Relaxed structures: LuBi

Films of LuBi with (001) faces were cut to different thicknesses. Each has the bulk's composition, and bare surfaces. The in-plane lattice was held at the bulk's, and all atoms relaxed.

The (001) surface of LuBi (Fm-3m), 6.1 Å film, relaxed in PBEsol (GPAW):
4
Lattice="4.3352 0 0 0 4.3352 0 0 0 16.0661" pbc="T T F"
Bi 2.168 2.168 6.238
Lu 0 0 6.762
Lu 2.168 2.168 9.304
Bi 0 0 9.829

The (001) surface of LuBi (Fm-3m), 9.2 Å film, relaxed in PBEsol (GPAW):
6
Lattice="4.3352 0 0 0 4.3352 0 0 0 19.1323" pbc="T T F"
Bi 2.168 2.168 6.366
Lu 0 0 6.615
Bi 0 0 9.566
Lu 2.168 2.168 9.566
Lu 0 0 12.517
Bi 2.168 2.168 12.766

The (001) surface of LuBi (Fm-3m), 12.3 Å film, relaxed in PBEsol (GPAW):
8
Lattice="4.3352 0 0 0 4.3352 0 0 0 22.1984" pbc="T T F"
Bi 2.168 2.168 6.297
Lu 0 0 6.694
Lu 2.168 2.168 9.441
Bi 0 0 9.678
Bi 2.168 2.168 12.52
Lu 0 0 12.757
Lu 2.168 2.168 15.504
Bi 0 0 15.902

The (001) surface of LuBi (Fm-3m), 15.3 Å film, relaxed in PBEsol (GPAW):
10
Lattice="4.3352 0 0 0 4.3352 0 0 0 25.2645" pbc="T T F"
Bi 2.168 2.168 6.329
Lu 0 0 6.641
Lu 2.168 2.168 9.517
Bi 0 0 9.606
Lu 0 0 12.632
Bi 2.168 2.168 12.632
Bi 0 0 15.659
Lu 2.168 2.168 15.748
Lu 0 0 18.623
Bi 2.168 2.168 18.935
